Relaxed structures from a DFT study of interstitial Ta in AlF3 (R-3c)

They can include metastable forms and reference structures, such as a clean host or a free molecule. Learned potentials proposed many of the starting structures, and made any amorphous part.

A periodic cell (Al16F48Ta, charge +3, atomic moments summing to 1.7 μB), relaxed in r2SCAN:
65
Lattice="-4.884 -8.4593 0 -9.768 0 0 -4.884 -2.8198 -8.323" pbc="T T T"
F -13.541 -3.943 -7.358
F -11.154 -3.112 -7.394
F -14.121 -9.85 -7.335
F -11.168 -8.207 -7.263
F -16.046 -8.149 -7.309
F -8.737 -7.449 -7.348
F -13.614 -7.316 -7.286
F -11.669 -5.725 -7.297
F -6.944 -5.665 -7.3
F -8.823 -3.896 -7.335
F -6.252 -3.269 -7.264
F -9.361 -10.09 -6.986
Al -11.999 -4.275 -6.419
Al -14.572 -8.451 -6.33
Al -7.463 -4.269 -6.324
Al -9.716 -8.375 -6.242
F -12.404 -2.667 -5.369
F -13.126 -8.752 -5.253
F -15.048 -7.047 -5.259
F -15.489 -9.498 -5.207
F -8.244 -8.753 -5.19
F -10.187 -7.06 -5.185
F -8.355 -5.315 -5.217
F -13.342 -4.948 -5.194
F -10.758 -4.57 -5.227
F -5.984 -4.615 -5.199
F -7.668 -2.804 -5.227
F -10.679 -9.587 -5.069
Ta -4.64 -2.959 -5.038
Al -16.853 -9.712 -4.151
Al -12.311 -9.83 -4.111
Al -14.703 -5.818 -4.109
Al -9.749 -5.649 -4.13
F -3.876 -1.843 -3.352
F -11.207 -5.956 -3.154
F -4.578 -4.166 -3.227
F -11.788 -8.468 -3.092
F -6.778 -8.396 -3.081
F -13.601 -6.717 -3.148
F -8.732 -6.734 -3.116
F -6.325 -5.953 -3.077
F -9.316 -4.228 -3.14
F -11.207 -2.474 -3.132
F -6.35 -2.489 -3.08
F -8.823 -1.733 -3.14
Al -12.155 -7.027 -2.076
Al -9.743 -2.86 -2.075
Al -7.325 -7.033 -2.033
Al -4.944 -2.812 -1.937
F -8.262 -8.194 -1.073
F -10.698 -7.309 -1.088
F -12.636 -5.613 -1.093
F -8.274 -3.159 -1.06
F -3.438 -3.149 -1.104
F -10.184 -1.425 -1.077
F -5.304 -1.344 -1.107
F -13.187 -8.051 -0.995
F -5.868 -7.338 -0.965
F -7.793 -5.671 -1.006
F -5.862 -3.984 -1.032
F -10.744 -3.904 -1.046
Al -9.716 -8.383 -0.073
Al -9.752 -0.048 -0.087
Al -12.166 -4.253 -0.035
Al -7.314 -4.288 -0.012

A periodic cell (Al16F48Ta, charge +3, atomic moments summing to 1.7 μB), relaxed in r2SCAN:
65
Lattice="-4.884 -8.4593 0 -9.768 0 0 -4.884 -2.8198 -8.323" pbc="T T T"
Al -14.617 -11.25 -8.254
Al -12.368 -6.978 -8.251
Al -16.951 -6.981 -8.183
F -9.429 -9.627 -7.622
F -14.139 -9.855 -7.255
F -11.182 -7.983 -7.317
F -11.835 -5.566 -7.305
F -6.837 -5.526 -7.309
F -8.773 -3.933 -7.306
F -11.204 -3.078 -7.272
F -6.319 -3.044 -7.323
F -16.059 -8.128 -7.218
F -13.727 -7.342 -7.231
F -8.688 -7.301 -7.218
F -13.654 -3.8 -7.224
Al -7.353 -4.148 -6.264
Al -14.637 -8.503 -6.196
Al -9.785 -8.375 -6.198
Al -12.189 -4.173 -6.232
F -10.787 -9.544 -5.307
F -8.346 -8.851 -5.28
F -5.896 -4.468 -5.251
F -7.816 -2.767 -5.254
F -15.628 -9.584 -5.199
F -13.197 -8.703 -5.169
F -10.22 -7.004 -5.186
F -13.217 -5.316 -5.204
F -8.31 -5.273 -5.212
F -10.772 -4.515 -5.216
F -12.672 -2.833 -5.153
F -15.14 -7.088 -5.149
Al -14.714 -5.619 -4.366
Al -17.076 -9.858 -4.197
Al -12.228 -9.862 -4.227
Al -9.778 -5.567 -4.193
F -11.666 -8.503 -3.173
F -6.944 -8.39 -3.204
F -6.323 -2.495 -3.197
F -8.84 -6.686 -3.133
F -11.228 -5.948 -3.115
F -6.33 -5.885 -3.094
F -4.561 -4.288 -3.091
F -9.349 -4.201 -3.126
F -11.226 -2.443 -3.109
F -8.737 -1.707 -3.125
F -3.861 -1.696 -3.112
F -13.634 -6.645 -2.964
Al -12.001 -7.179 -2.112
Al -7.477 -7.075 -2.138
Al -9.78 -2.785 -2.127
Al -4.947 -2.608 -2.141
Ta -4.72 -5.51 -1.325
F -5.827 -7.35 -1.231
F -13.153 -8.14 -1.068
F -3.62 -3.461 -1.097
F -10.209 -1.38 -1.065
F -8.289 -8.16 -1.022
F -10.645 -7.361 -1.04
F -7.698 -5.642 -1.018
F -10.815 -3.857 -1.05
F -5.989 -3.807 -1.045
F -8.391 -3.134 -1.036
F -5.331 -1.366 -1.009
F -12.5 -5.742 -0.887
Al -9.744 -0.062 -0.013

A periodic cell (Al16F48Ta, charge -1), relaxed in r2SCAN:
65
Lattice="-4.884 -8.4593 0 -9.768 0 0 -4.884 -2.8198 -8.323" pbc="T T T"
Al -9.859 -11.206 -8.302
F -8.887 -3.916 -7.455
F -11.188 -8.164 -7.401
F -6.849 -5.593 -7.411
F -9.331 -9.877 -7.261
F -16.04 -8.059 -7.294
F -13.616 -7.353 -7.288
F -8.749 -7.383 -7.289
F -11.737 -5.612 -7.313
F -11.249 -3.105 -7.337
F -14.255 -9.863 -7.229
F -13.666 -3.85 -7.242
F -6.404 -3.13 -7.198
Al -7.538 -4.28 -6.419
Al -9.8 -8.487 -6.296
Al -12.168 -4.19 -6.258
Al -14.614 -8.399 -6.232
F -10.449 -7.1 -5.405
F -8.397 -8.858 -5.255
F -10.795 -9.54 -5.193
F -15.654 -9.405 -5.172
F -13.151 -8.706 -5.218
F -14.778 -6.984 -5.205
F -13.049 -5.297 -5.195
F -10.776 -4.556 -5.221
F -12.562 -2.778 -5.194
F -5.648 -4.503 -5.066
F -7.925 -2.648 -5.099
F -7.247 -6.627 -4.924
Al -7.33 -9.794 -4.164
Al -9.852 -5.968 -4.219
Al -12.234 -9.76 -4.129
Al -14.407 -5.613 -4.137
Ta -7.623 -4.917 -3.997
F -9.442 -7.62 -3.205
F -6.36 -2.555 -3.165
F -7.007 -8.407 -3.085
F -13.521 -6.756 -3.129
F -11.243 -5.911 -3.086
F -4.236 -4.171 -3.072
F -11.157 -2.373 -3.112
F -3.87 -1.743 -3.126
F -11.737 -8.445 -3.045
F -5.958 -5.851 -2.997
F -9.035 -3.82 -3.037
F -8.762 -1.456 -2.982
Al -7.924 -6.987 -2.392
Al -4.859 -2.788 -2.092
Al -12.209 -7.034 -2.024
Al -9.762 -2.631 -2.001
F -10.776 -3.857 -1.11
F -5.922 -3.845 -1.104
F -5.382 -1.332 -1.144
F -13.222 -8.093 -0.987
F -8.414 -8.024 -1.01
F -5.938 -7.367 -0.971
F -10.812 -7.251 -0.967
F -12.665 -5.598 -1.03
F -7.866 -5.56 -1.024
F -3.482 -3.097 -0.986
F -8.349 -2.989 -0.914
F -10.294 -1.36 -0.938
Al -9.839 -8.391 -0.039
Al -12.196 -4.21 -0.013
Al -7.333 -4.205 -0.017

A periodic cell (Al16F48Ta, charge -2, atomic moments summing to 0.7 μB), relaxed in r2SCAN:
65
Lattice="-4.884 -8.4593 0 -9.768 0 0 -4.884 -2.8198 -8.323" pbc="T T T"
Al -9.712 -11.177 -8.252
Al -12.178 -6.953 -8.273
Al -9.691 -2.921 -8.316
Al -16.985 -7.066 -8.235
F -14.14 -9.862 -7.316
F -9.322 -9.747 -7.285
F -11.115 -8.029 -7.342
F -13.543 -3.8 -7.28
F -6.322 -3.12 -7.318
F -16.066 -8.146 -7.204
F -13.583 -7.409 -7.239
F -8.676 -7.335 -7.211
F -11.679 -5.616 -7.221
F -6.856 -5.6 -7.248
F -11.102 -3.096 -7.208
F -8.76 -3.877 -7.024
Al -14.663 -8.528 -6.172
Al -9.759 -8.366 -6.218
Al -12.094 -4.194 -6.238
Al -7.256 -4.183 -6.177
F -13.12 -5.369 -5.336
F -5.87 -4.706 -5.254
F -15.521 -9.584 -5.183
F -10.986 -9.161 -5.21
F -15.02 -7.032 -5.166
F -10.088 -6.931 -5.191
F -10.664 -4.567 -5.184
F -7.711 -2.722 -5.223
F -4.932 -2.627 -5.232
F -8.477 -8.894 -5.145
F -13.235 -8.676 -5.136
F -8.223 -5.247 -5.089
F -12.352 -2.914 -5.102
Al -12.306 -9.783 -4.157
Al -14.498 -5.59 -4.205
Al -3.781 -2.025 -4.16
Al -9.684 -5.566 -4.113
F -4.202 -4.198 -3.331
F -6.532 -2.503 -3.179
F -11.797 -8.407 -3.094
F -13.533 -6.667 -3.124
F -8.643 -6.582 -3.083
F -11.107 -5.947 -3.08
F -6.151 -5.809 -3.1
F -9.285 -4.158 -3.066
F -8.836 -1.674 -3.077
F -6.842 -8.32 -2.925
F -11.26 -2.575 -2.751
Al -7.146 -6.813 -2.094
Al -12.138 -7.012 -2.034
Al -9.735 -2.791 -1.991
Ta -3.127 -1.356 -1.873
Al -5.491 -2.077 -1.77
F -7.653 -5.443 -1.092
F -13.256 -7.962 -1.021
F -8.139 -7.811 -0.991
F -10.706 -7.358 -1.018
F -5.795 -7.207 -0.959
F -12.532 -5.618 -0.986
F -5.88 -3.689 -1
F -3.246 -3.224 -0.974
F -10.181 -1.323 -0.956
F -6.816 -1.321 -1.009
F -10.598 -3.942 -0.851
F -8.368 -3.112 -0.93

A periodic cell (Al16F48Ta, charge +3, atomic moments summing to 1.7 μB), relaxed in r2SCAN:
65
Lattice="-4.884 -8.4593 0 -9.768 0 0 -4.884 -2.8198 -8.323" pbc="T T T"
Al -4.876 -2.83 -8.29
Al -12.144 -7.067 -8.191
F -13.648 -7.405 -7.357
F -11.787 -5.597 -7.362
F -14.215 -9.879 -7.343
F -9.296 -9.925 -7.269
F -16.107 -8.175 -7.31
F -11.226 -8.236 -7.283
F -8.804 -7.419 -7.307
F -6.895 -5.69 -7.331
F -13.707 -3.982 -7.321
F -8.784 -3.866 -7.261
F -11.27 -3.102 -7.334
F -6.341 -3.137 -7.229
Al -14.688 -8.513 -6.292
Al -9.774 -8.548 -6.268
Al -7.334 -4.308 -6.348
Al -12.254 -4.178 -6.324
F -13.229 -8.883 -5.285
F -8.426 -5.387 -5.29
F -13.146 -5.333 -5.267
F -10.812 -4.555 -5.334
F -12.727 -2.83 -5.256
F -10.804 -9.653 -5.201
F -15.69 -9.584 -5.235
F -8.367 -8.758 -5.214
F -10.304 -7.166 -5.232
F -15.032 -7.1 -5.238
F -5.949 -4.697 -5.198
F -7.729 -3.07 -4.927
Al -9.973 -5.718 -4.358
Al -7.4 -9.885 -4.257
Al -14.508 -5.707 -4.261
Al -12.255 -9.816 -4.179
F -9.57 -4.101 -3.308
F -6.934 -8.471 -3.199
F -13.613 -6.761 -3.162
F -11.214 -6.017 -3.169
F -4.533 -4.247 -3.158
F -3.963 -1.726 -3.178
F -11.778 -8.506 -3.119
F -8.639 -6.386 -3.123
F -6.227 -6.051 -3.143
F -11.371 -2.465 -3.128
F -8.846 -1.732 -3.132
Ta -7.568 -4.394 -2.975
F -6.409 -2.571 -3.001
Al -12.223 -7.093 -2.068
Al -10 -2.694 -2.088
Al -7.273 -7.251 -2.04
Al -4.776 -2.81 -2.042
F -8.322 -3.279 -1.289
F -7.622 -5.596 -1.161
F -13.241 -8.178 -1.057
F -8.369 -8.157 -1.078
F -10.764 -7.4 -1.092
F -12.657 -5.669 -1.079
F -10.762 -3.92 -1.072
F -3.381 -3.169 -1.064
F -5.881 -7.396 -1.014
F -5.848 -3.925 -1.004
F -10.295 -1.384 -1.004
F -5.303 -1.448 -1.024
Al -12.224 -4.304 -0.01
Al -4.933 -0.008 -0.006

A periodic cell (Al16F48Ta, charge -3), relaxed in r2SCAN:
65
Lattice="-4.884 -8.4593 0 -9.768 0 0 -4.884 -2.8198 -8.323" pbc="T T T"
Al -9.723 -11.176 -8.258
Al -12.153 -6.923 -8.294
Al -16.969 -7.082 -8.24
F -11.098 -8.004 -7.357
F -14.151 -9.882 -7.308
F -9.339 -9.755 -7.28
F -13.561 -3.793 -7.271
F -6.32 -3.125 -7.31
F -16.056 -8.16 -7.21
F -13.559 -7.425 -7.249
F -8.667 -7.339 -7.216
F -11.695 -5.595 -7.206
F -6.839 -5.618 -7.23
F -11.104 -3.109 -7.218
F -8.771 -3.89 -6.994
Al -14.652 -8.552 -6.186
Al -9.757 -8.354 -6.227
Al -12.109 -4.164 -6.215
Al -7.261 -4.193 -6.178
F -13.13 -5.373 -5.336
F -5.868 -4.7 -5.253
F -15.521 -9.59 -5.193
F -11.005 -9.143 -5.249
F -8.453 -8.868 -5.199
F -15.02 -7.041 -5.195
F -10.094 -6.913 -5.2
F -10.679 -4.547 -5.154
F -7.706 -2.72 -5.23
F -4.95 -2.598 -5.169
F -13.244 -8.694 -5.134
F -8.225 -5.254 -5.08
F -12.41 -2.887 -5.098
Al -12.289 -9.79 -4.155
Al -14.51 -5.619 -4.202
Al -9.69 -5.563 -4.102
Al -3.823 -1.929 -4.089
F -4.211 -4.295 -3.287
F -6.565 -2.527 -3.176
F -11.821 -8.398 -3.115
F -13.552 -6.723 -3.131
F -8.658 -6.566 -3.069
F -11.124 -5.944 -3.082
F -6.18 -5.832 -3.122
F -9.258 -4.161 -3.06
F -8.832 -1.668 -3.077
F -6.807 -8.295 -2.932
F -11.214 -2.593 -2.784
Al -7.163 -6.828 -2.089
Al -12.144 -7.026 -2.034
Al -9.728 -2.789 -1.993
Ta -3.113 -1.376 -1.854
Al -5.438 -2.019 -1.831
F -7.636 -5.413 -1.111
F -13.256 -7.98 -1.014
F -10.73 -7.329 -0.997
F -5.775 -7.189 -0.962
F -12.54 -5.646 -0.976
F -5.887 -3.664 -1.003
F -3.198 -3.272 -0.966
F -10.188 -1.323 -0.953
F -6.811 -1.324 -1.046
F -8.101 -7.761 -0.93
F -8.377 -3.088 -0.914
F -10.57 -3.964 -0.847
Al -4.801 -0.138 -0.053

A periodic cell (Al16F48Ta, charge -3, atomic moments summing to 1.3 μB), relaxed in r2SCAN:
65
Lattice="-4.884 -8.4593 0 -9.768 0 0 -4.884 -2.8198 -8.323" pbc="T T T"
Al -9.74 -11.197 -8.266
Al -12.144 -6.926 -8.315
Al -16.964 -7.13 -8.23
F -11.081 -8.038 -7.421
F -13.53 -7.609 -7.368
F -9.311 -9.772 -7.289
F -13.521 -3.785 -7.324
F -11.022 -3.255 -7.343
F -6.288 -3.175 -7.267
F -16.046 -8.22 -7.226
F -8.654 -7.362 -7.191
F -6.781 -5.682 -7.207
F -11.788 -5.676 -7.123
F -8.713 -3.992 -7.07
F -14.29 -10.03 -6.994
Al -9.783 -8.373 -6.252
Al -12.063 -4.14 -6.269
Al -7.262 -4.248 -6.173
Al -14.665 -8.531 -6.134
F -14.869 -6.908 -5.365
F -11.008 -9.245 -5.312
F -8.508 -8.842 -5.157
F -10.162 -6.95 -5.206
F -13.115 -5.17 -5.236
F -5.932 -4.691 -5.155
F -10.66 -4.544 -5.166
F -12.269 -2.752 -5.248
F -7.746 -2.776 -5.224
F -4.861 -2.69 -5.219
F -13.23 -8.694 -5.113
F -8.247 -5.325 -5.099
F -15.614 -9.278 -4.959
Al -12.287 -9.827 -4.175
Al -14.507 -5.595 -4.177
Al -3.738 -1.969 -4.197
Al -9.705 -5.589 -4.113
F -11.747 -8.41 -3.162
F -13.49 -6.728 -3.207
F -6.149 -6.097 -3.202
F -6.53 -2.554 -3.214
F -8.697 -6.612 -3.072
F -11.126 -5.934 -3.077
F -4.337 -4.311 -3.136
F -9.248 -4.182 -3.074
F -8.81 -1.695 -3.079
F -6.913 -8.322 -2.765
F -11.178 -2.603 -2.834
Al -12.145 -7.048 -2.052
Al -7.237 -6.806 -2.005
Al -9.713 -2.814 -1.999
Ta -3.085 -1.469 -1.894
Al -5.52 -1.98 -1.809
F -7.394 -5.142 -1.408
F -13.344 -7.969 -1.101
F -6.927 -1.302 -1.136
F -10.769 -7.328 -0.985
F -12.575 -5.659 -0.992
F -10.223 -1.351 -0.965
F -5.859 -7.22 -0.891
F -10.611 -3.998 -0.901
F -5.811 -3.514 -0.867
F -3.229 -3.289 -0.912
F -8.428 -3.078 -0.845
F -8.286 -7.087 -0.627
Al -9.479 -8.47 -0.099

A periodic cell (Al16F48Ta, charge +4, atomic moments summing to 0.9 μB), relaxed in r2SCAN:
65
Lattice="-4.884 -8.4593 0 -9.768 0 0 -4.884 -2.8198 -8.323" pbc="T T T"
Al -7.386 -7.067 -8.316
Al -19.353 -11.198 -8.148
Al -12.23 -7.139 -8.102
F -14.232 -9.875 -7.392
F -11.698 -5.664 -7.395
F -13.681 -4.103 -7.406
F -11.289 -3.161 -7.36
F -16.14 -8.136 -7.331
F -8.852 -7.387 -7.328
F -13.737 -7.328 -7.303
F -6.264 -3.127 -7.337
F -11.21 -8.238 -7.248
F -7.008 -5.651 -7.229
F -8.797 -3.91 -7.248
F -9.156 -9.896 -7.128
Al -14.737 -8.511 -6.308
Al -12.215 -4.275 -6.334
Al -7.293 -4.177 -6.301
Al -9.749 -8.472 -6.217
F -15.705 -9.672 -5.333
F -13.268 -8.764 -5.291
F -13.121 -5.418 -5.292
F -10.757 -4.535 -5.316
F -12.775 -2.907 -5.322
F -10.767 -9.551 -5.169
F -8.322 -8.703 -5.206
F -15.122 -7.101 -5.228
F -10.21 -7.048 -5.234
F -5.866 -4.581 -5.216
F -7.758 -2.777 -5.249
F -8.215 -5.097 -4.879
Al -12.299 -1.495 -4.377
Al -12.291 -9.781 -4.257
Al -14.528 -5.72 -4.279
Al -9.986 -5.667 -4.248
F -6.836 -8.52 -3.344
F -11.291 -5.959 -3.156
F -4.472 -4.262 -3.194
F -9.522 -4.081 -3.217
F -6.524 -2.736 -3.163
F -11.388 -2.506 -3.197
F -8.88 -1.698 -3.16
F -3.958 -1.723 -3.24
F -11.805 -8.523 -3.123
F -13.655 -6.783 -3.134
F -8.765 -6.318 -3.052
F -6.247 -6.061 -3.129
Ta -7.572 -4.657 -2.759
Al -4.816 -2.822 -2.169
Al -12.214 -7.086 -2.076
Al -10.006 -2.644 -2.147
Al -6.787 -8.12 -1.742
F -6.095 -4.069 -1.282
F -8.356 -3.262 -1.293
F -10.532 -1.082 -1.261
F -10.731 -7.451 -1.135
F -12.622 -5.661 -1.059
F -3.503 -3.194 -1.075
F -5.359 -1.512 -1.092
F -8.287 -8.326 -1.049
F -13.2 -8.199 -1.026
F -7.787 -5.607 -0.996
F -10.814 -3.692 -1.004
F -5.701 -7.189 -0.851
Al -4.949 -0.056 -0.012

A periodic cell (Al38F114Ta, charge +3, atomic moments summing to 1.7 μB), relaxed in r2SCAN:
153
Lattice="0 0 -12.4844 7.326 9.8692 4.1615 12.21 -1.4099 -4.1615" pbc="T T T"
F 12.647 0.033 -15.614
Al 12.184 1.399 -14.534
F 13.675 1.095 -13.563
F 6.338 0.33 -13.495
F 11.228 0.324 -13.509
F 8.767 1.104 -13.494
F 11.776 2.815 -13.5
Al 4.894 0.011 -12.489
Al 9.8 0.02 -12.494
Al 12.148 4.209 -12.419
F 8.352 -0.385 -11.479
F 15.653 3.891 -11.465
F 18.106 8.148 -11.469
F 10.795 -1.072 -11.445
F 3.474 -0.312 -11.45
F 5.339 1.409 -11.429
F 10.181 1.402 -11.417
F 8.312 3.14 -11.412
F 13.204 3.144 -11.428
F 5.884 3.908 -11.427
F 10.732 3.895 -11.41
F 12.633 5.635 -11.415
F 15.663 7.405 -11.449
Al 4.948 2.811 -10.363
Al 9.746 2.81 -10.369
Al 14.662 2.786 -10.425
Al 12.188 7.06 -10.398
Al 17.117 7.091 -10.42
F 2.035 0.008 -9.389
F 11.794 -0.003 -9.381
F 3.904 1.752 -9.382
F 13.646 1.751 -9.36
F 4.466 4.248 -9.377
F 9.305 4.239 -9.357
F 14.239 4.219 -9.389
F 6.289 6.033 -9.378
F 11.183 5.98 -9.364
F 8.745 6.758 -9.388
F 16.69 8.489 -9.375
F 6.898 0.006 -9.317
F 8.759 1.724 -9.334
F 6.353 2.498 -9.324
F 11.191 2.488 -9.348
F 16.085 6.072 -9.304
F 13.619 6.725 -9.28
F 11.796 8.464 -9.346
Al 2.47 1.419 -8.355
Al 14.648 5.602 -8.401
Al 9.714 5.68 -8.361
Al 7.346 1.44 -8.262
Al 12.204 1.394 -8.34
Al 4.903 5.634 -8.304
F 3.467 0.325 -7.315
F 8.346 0.34 -7.253
F 13.225 0.334 -7.297
F 1.029 1.13 -7.329
F 5.905 1.071 -7.259
F 10.774 1.101 -7.268
F 2.899 2.816 -7.304
F 12.602 2.811 -7.274
F 15.75 4.548 -7.344
F 5.904 4.566 -7.286
F 10.707 4.599 -7.304
F 8.315 5.34 -7.288
F 5.269 7.058 -7.274
F 10.198 7.074 -7.316
F 8.332 8.818 -7.312
F 7.789 2.837 -7.246
F 13.278 5.201 -7.227
F 13.239 8.76 -7.24
F 15.01 6.863 -6.974
Al 0.078 0.048 -6.307
Al 12.05 4.185 -6.312
Al 9.764 8.491 -6.296
Al 4.874 0.008 -6.231
Al 9.766 0.09 -6.174
Al 7.335 4.251 -6.232
Al 14.678 8.581 -6.235
F 16.819 5.794 -5.368
F 14.26 1.412 -5.261
F 6.303 -0.31 -5.168
F 11.204 -0.258 -5.168
F 4.418 1.397 -5.216
F 9.297 1.467 -5.16
F 6.318 3.161 -5.204
F 11.157 3.18 -5.183
F 13.548 3.843 -5.2
F 3.882 3.889 -5.196
F 8.755 3.941 -5.167
F 6.907 5.667 -5.212
F 11.878 5.658 -5.194
F 8.825 7.385 -5.235
F 18.644 7.426 -5.223
F 6.353 8.144 -5.242
F 11.235 8.139 -5.244
F 16.139 8.178 -5.18
Ta 14.83 5.527 -4.96
F 13.715 7.358 -5.048
Al 12.21 -1.377 -4.177
Al 4.889 2.765 -4.195
Al 7.398 7.088 -4.224
Al 14.599 2.63 -4.108
Al 9.723 2.852 -4.105
Al 12.056 7.113 -4.097
Al 17.308 7.252 -4.146
F 15.651 6.657 -3.323
F 14.926 4.328 -3.179
F 5.954 6.745 -3.186
F 7.8 8.492 -3.173
F 2.894 -0.023 -3.148
F 7.786 0.04 -3.083
F 5.898 1.718 -3.127
F 10.766 1.775 -3.098
F 3.464 2.476 -3.127
F 8.309 2.538 -3.066
F 13.194 2.501 -3.109
F 5.334 4.149 -3.097
F 10.202 4.258 -3.097
F 8.327 5.988 -3.125
F 13.192 5.982 -3.093
F 10.711 6.729 -3.086
F 12.638 8.453 -3.109
F 17.566 8.533 -3.044
Al 5.059 5.608 -2.241
Al 2.462 1.36 -2.135
Al 7.323 1.432 -2.046
Al 9.721 5.624 -2.036
Al 14.565 5.668 -1.871
F 1.436 0.361 -1.056
F 16.072 5.314 -1.082
F 14.221 7.137 -1.055
F 11.21 8.761 -1.066
F 8.815 9.559 -1.089
F 3.882 1.082 -1.047
F 6.855 2.828 -1.01
F 8.72 4.549 -1.028
F 13.603 4.546 -0.99
F 3.709 4.94 -0.984
F 6.271 5.299 -1.024
F 11.178 5.298 -1.012
F 9.304 7.038 -1.026
F 16.084 8.835 -1.022
Al 7.328 4.212 0.041
Al 9.77 8.452 -0.024
Al 14.662 8.537 0.053
F 3.504 3.185 1.032
F 7.714 5.663 1.031
F 5.868 7.429 1.003
F 10.773 7.389 1.034
F 8.313 8.15 1.006
F 13.241 8.117 1.074
Al 7.326 7.085 2.072
F 6.883 8.511 3.078

A periodic cell (Al38F114Ta, charge +1, atomic moments summing to 1.6 μB), relaxed in r2SCAN:
153
Lattice="0 0 -12.4844 7.326 9.8692 4.1615 12.21 -1.4099 -4.1615" pbc="T T T"
F 12.582 0.037 -15.61
Al 12.168 1.359 -14.497
F 6.304 0.3 -13.485
F 8.732 1.05 -13.486
F 13.662 1.097 -13.543
F 11.83 2.829 -13.531
F 11.23 0.294 -13.426
F 16.113 5.351 -13.426
Al 4.869 0.003 -12.456
Al 12.211 4.232 -12.451
Al 9.747 -0.024 -12.445
F 3.413 -0.302 -11.46
F 8.332 3.147 -11.456
F 10.754 -1.112 -11.42
F 8.313 -0.357 -11.415
F 5.344 1.388 -11.4
F 10.172 1.391 -11.42
F 3.482 3.041 -11.36
F 13.246 3.18 -11.443
F 5.896 3.896 -11.411
F 10.783 3.861 -11.443
F 15.692 3.885 -11.42
F 12.605 5.653 -11.442
F 15.666 7.38 -11.436
F 18.095 8.149 -11.444
Al 9.745 2.816 -10.399
Al 14.671 2.804 -10.399
Al 12.219 7.076 -10.399
Al 17.121 7.061 -10.411
Al 4.942 2.791 -10.336
F 11.743 -0.049 -9.361
F 1.946 0.059 -9.385
F 13.628 1.689 -9.432
F 11.178 2.459 -9.359
F 14.264 4.223 -9.359
F 9.301 4.277 -9.433
F 6.328 5.986 -9.352
F 11.194 6.014 -9.359
F 16.153 5.968 -9.361
F 13.705 6.731 -9.432
F 8.739 6.778 -9.361
F 16.673 8.451 -9.352
F 6.882 -0.004 -9.34
F 3.913 1.72 -9.312
F 8.757 1.748 -9.344
F 6.361 2.491 -9.323
F 4.498 4.219 -9.325
F 11.788 8.466 -9.346
Al 12.198 1.339 -8.371
Al 9.714 5.691 -8.371
Al 14.724 5.666 -8.371
Al 2.444 1.411 -8.309
Al 7.336 1.396 -8.294
Al 4.921 5.635 -8.283
F 12.733 2.779 -7.444
F 10.693 4.506 -7.444
F 13.21 5.409 -7.443
F 3.451 0.339 -7.25
F 8.328 0.288 -7.298
F 13.222 0.349 -7.274
F 1.002 1.077 -7.273
F 10.769 1.064 -7.263
F 2.88 2.824 -7.294
F 7.787 2.799 -7.257
F 5.924 4.559 -7.253
F 15.677 4.567 -7.262
F 8.344 5.298 -7.274
F 5.358 7.05 -7.257
F 15.069 7.048 -7.273
F 10.189 7.065 -7.262
F 8.315 8.82 -7.296
F 13.184 8.78 -7.258
F 5.898 1.114 -7.239
Al 12.211 4.232 -6.662
Al 9.741 -0.048 -6.249
Al 4.885 0.065 -6.175
Al 7.354 4.207 -6.226
Al 9.741 8.513 -6.249
Al 14.619 8.451 -6.225
F 6.328 -0.29 -5.151
F 11.162 -0.325 -5.195
F 4.434 1.445 -5.162
F 14.305 1.486 -5.189
F 6.334 3.144 -5.179
F 8.787 3.792 -5.188
F 3.88 3.892 -5.183
F 6.972 5.623 -5.179
F 16.684 5.601 -5.196
F 8.79 7.421 -5.196
F 13.543 7.417 -5.187
F 18.523 7.354 -5.211
F 6.353 8.137 -5.21
F 16.036 8.074 -5.179
F 9.124 1.246 -5.132
F 11.17 8.399 -5.132
F 11.103 2.603 -4.972
F 14.178 4.084 -4.969
F 11.354 6.005 -4.972
Al 12.189 -1.392 -4.174
Ta 12.202 4.233 -4.17
Al 17.094 7.024 -4.174
Al 7.353 7.064 -4.174
Al 9.592 2.605 -4.099
Al 4.895 2.837 -4.133
Al 14.933 2.774 -4.097
Al 12.111 7.314 -4.099
F 13.202 2.492 -3.194
F 10.209 4.243 -3.19
F 13.223 5.958 -3.193
F 2.862 0.032 -3.092
F 7.754 0 -3.089
F 5.858 1.732 -3.078
F 3.454 2.525 -3.097
F 5.358 4.249 -3.137
F 8.394 6.008 -3.125
F 15.66 6.648 -3.125
F 5.924 6.723 -3.135
F 17.513 8.432 -3.134
F 7.778 8.458 -3.121
F 8.222 2.519 -3.038
F 12.723 8.543 -3.037
F 10.604 1.684 -2.88
F 15.22 4.112 -2.879
F 10.81 6.898 -2.879
Al 2.453 1.447 -2.065
Al 4.945 5.642 -2.088
Al 7.324 9.845 -2.088
Al 7.274 1.38 -2.014
Al 14.721 5.63 -2.012
Al 9.746 5.706 -2.012
F 8.771 4.542 -1.058
F 6.405 5.34 -1.062
F 14.201 7.056 -1.059
F 16.076 8.707 -1.062
F 1.418 0.409 -1.017
F 3.883 1.096 -1.018
F 6.86 2.806 -0.99
F 4.132 4.461 -0.97
F 13.618 4.603 -1.045
F 11.187 5.265 -1.045
F 11.196 8.836 -1.001
F 8.751 9.538 -1.029
F 9.291 7.05 -0.942
Al 7.326 4.232 0.014
Al 9.758 8.494 0.039
Al 14.656 8.462 0.013
F 7.759 5.648 1.05
F 5.879 7.368 1.04
F 13.213 8.134 1.028
F 10.772 7.418 1.064
F 8.314 8.166 1.065
Al 7.307 7.068 2.074
F 6.876 8.485 3.112
